Trigonal TiPt3S8 from first principles

The starting structure is that of PtS2 (P-3m1), with 1/4 of the Pt replaced by Ti in one ordered arrangement.

We optimised the atoms and lattice with plane-wave r2SCAN+D3(BJ) in our DFT code, keeping the symmetry. We then ran MVS (VASP) on the result. For comparison we relaxed it with the hybrid HSE06+D3(BJ) (VASP) and rVV10 (our DFT code).

Computing times, on virtual CPUs of a shared AMD EPYC server
Method | k-points | One run
r2SCAN+D3(BJ) (our DFT code) | 10×10×2 | 72 s on 1 CPU
r2SCAN+D3(BJ) (VASP) | 10×10×2 | not given
rVV10 (our DFT code) | 10×10×2 | 44 s on 1 CPU
r2SCAN+rVV10 (VASP) | 10×10×2 | not given
MVS (VASP) | 10×10×2 | not given
HSEsol (our DFT code) | 6×6×1 | 34 s on 2 CPUs
HSE06+D3(BJ) (VASP) | 4×4×1 | not given
One run is the wall time to compute the 12-atom cell from scratch, at fixed geometry with those k-points, plus any analysis of its bands, orbitals and charges, which differs between methods. Semilocal runs correct the energies, forces and stresses of HSE06+D3(BJ) (VASP) for a coarse k-mesh, and a single run's time leaves them out.

Spin-orbit coupling is left out of the properties listed below, though the crystal holds Pt. The formation energy's elemental references include the S8 molecule. HSE06+D3(BJ) (VASP): In tests on layered crystals, this functional made a layer's own lattice about 1% too small, and put the layers about 3% too close. MVS is the meta-GGA “made very simple”, a forerunner of SCAN. The HSE06+D3(BJ) k-mesh is coarse, which can put its gap about 0.05 eV off.

The crystal is trigonal (P-3m1). Its primitive cell in extended XYZ format, in Å:
12
Lattice="3.5168 0 0 -1.7584 3.0457 0 0 0 21.2295" pbc="T T T"
S 1.758 1.015 3.951
S 0 2.03 1.242
S 1.758 1.015 9.256
S 0 2.03 6.436
S 1.758 1.015 14.794
S 0 2.03 11.974
S 1.758 1.015 19.988
S 0 2.03 17.278
Ti 0 0 10.615
Pt 0 0 0
Pt 0 0 5.19
Pt 0 0 16.04

Band gap (eV): r2SCAN+D3(BJ) gives 0.24, HSE06+D3(BJ) gives 0.23, rVV10 gives 0.02, MVS gives 0.34
Formation energy (eV/atom): r2SCAN+D3(BJ) gives −0.783, HSE06+D3(BJ) gives −0.771, rVV10 gives −0.705
Volume per atom (Å³): r2SCAN+D3(BJ) gives 18.95, HSE06+D3(BJ) gives 17.58, rVV10 gives 19.47
Bulk modulus (GPa): rVV10 gives 49
Shear modulus (GPa): rVV10 gives 31
Highest phonon at Γ (cm⁻¹): r2SCAN+D3(BJ) gives 366, rVV10 gives 328

The hybrid HSEsol in our DFT code disagrees on the band gap, giving 0.61 eV. The tight-binding model GFN1-xTB has no result, as it relaxes the parent to another structure.

At 0 K, r2SCAN+D3(BJ) finds no imaginary vibration at the zone centre.